Relaxed structures: PtNiCu2Al4

In PtNiCu2Al4, every Pt atom was replaced by Ru or Ag. Each began in the structure of PtNiCu2Al4, and the atoms and the lattice relaxed within its symmetry.

PtNiCu2Al4 (Pmmm), relaxed in r2SCAN (GPAW):
{"group": "Pmmm", "cell": {"a": 3.019, "b": 5.857, "c": 5.917}, "sites": [["Al", "4u", 0, 0.2518, 0.239], ["Cu", "1b", 0.5, 0, 0], ["Cu", "1d", 0.5, 0, 0.5], ["Ni", "1f", 0.5, 0.5, 0], ["Pt", "1h", 0.5, 0.5, 0.5]]}

RuNiCu2Al4 (Pmmm), relaxed in PBE (CP2K):
{"group": "Pmmm", "cell": {"a": 3.048, "b": 5.863, "c": 5.877}, "sites": [["Al", "4u", 0, 0.2454, 0.2573], ["Cu", "1b", 0.5, 0, 0], ["Cu", "1f", 0.5, 0.5, 0], ["Ni", "1d", 0.5, 0, 0.5], ["Ru", "1h", 0.5, 0.5, 0.5]]}

AgNiCu2Al4 (Pmmm), relaxed in PBEsol (VASP):
{"group": "Pmmm", "cell": {"a": 3.02, "b": 5.706, "c": 6.2}, "sites": [["Ag", "1h", 0.5, 0.5, 0.5], ["Al", "4u", 0, 0.2471, 0.2312], ["Cu", "1b", 0.5, 0, 0], ["Cu", "1d", 0.5, 0, 0.5], ["Ni", "1f", 0.5, 0.5, 0]]}

AgNiCu2Al4 (Pmmm), relaxed in r2SCAN (GPAW):
{"group": "Pmmm", "cell": {"a": 3.006, "b": 5.788, "c": 6.179}, "sites": [["Ag", "1h", 0.5, 0.5, 0.5], ["Al", "4u", 0, 0.2469, 0.2307], ["Cu", "1b", 0.5, 0, 0], ["Cu", "1d", 0.5, 0, 0.5], ["Ni", "1f", 0.5, 0.5, 0]]}

AgNiCu2Al4 (Pmmm), relaxed in PBE (CP2K):
{"group": "Pmmm", "cell": {"a": 3.069, "b": 5.745, "c": 6.302}, "sites": [["Ag", "1h", 0.5, 0.5, 0.5], ["Al", "4u", 0, 0.247, 0.2304], ["Cu", "1b", 0.5, 0, 0], ["Cu", "1d", 0.5, 0, 0.5], ["Ni", "1f", 0.5, 0.5, 0]]}
